Crystal record: Pb3GeSe6 (Pm)

This crystal was modelled from Ge2Se3 (R-3m) by replacing 75% of the Ge by Pb in an ordered pattern.

How was it computed?
Structure relaxed by rev-vdW-DF2 in the program VASP.

Computing times, on virtual CPUs of a shared Intel Xeon server
Method | k-points | One run
rev-vdW-DF2 (VASP) | 12×7×5 | 2.8 min on 8 CPUs
One run is the wall time to compute the 10-atom cell from scratch, at fixed geometry with those k-points, plus any analysis of its bands, orbitals and charges, which differs between methods.

The cell's proportions changed by 32% as it relaxed. A machine-learned potential finds that this structure, once disturbed, distorts and gains at least 44 meV per atom. The density of states is a broadened average over interpolated bands, and can be 20% or more from the value at the Fermi level itself.

Where are the atoms?
{"space_group": "Pm (No. 6)", "abc_angstrom": [7.666, 4.21, 9.227], "angles": [90, 112.53, 90], "sites": [["Pb", "1b", 0.6953, 0.5, 0.7792], ["Pb", "1a", 0.2222, 0, 0.806], ["Pb", "1b", 0.317, 0.5, 0.2292], ["Ge", "1a", 0.7679, 0, 0.1919], ["Se", "1a", 0.9808, 0, 0.0301], ["Se", "1b", 0.5309, 0.5, 0.0161], ["Se", "1a", 0.5926, 0, 0.3761], ["Se", "1b", 0.9892, 0.5, 0.3531], ["Se", "1a", 0.4294, 0, 0.6101], ["Se", "1b", 0.9747, 0.5, 0.6082]]}

What does the calculation predict?
Formation energy (eV/atom): rev-vdW-DF2 gives −0.281
Volume per atom (Å³): rev-vdW-DF2 gives 27.51
Density of states within 0.4 eV of E_F (states/eV per atom): rev-vdW-DF2 gives 0.36

It has no band gap in rev-vdW-DF2, and the states at the Fermi level are mainly Se p.